Relaxed structures: Ni2GeSi

In Ni2GeSi, every Ge atom was replaced by V, Sn or Ta. Each began in the structure of Ni2GeSi, and the atoms and the lattice relaxed within its symmetry.

Ni2SnSi (Pmm2), held on the lattice of Ni2GeSi, relaxed in PBE (Quantum ESPRESSO):
{"group": "Pmm2", "cell": {"a": 3.2, "b": 3.273, "c": 4.801}, "sites": [["Ni", "1a", 0, 0, 0.3665], ["Ni", "1d", 0.5, 0.5, 0.6563], ["Si", "1a", 0, 0, 0.8226], ["Sn", "1d", 0.5, 0.5, 0.1546]]}
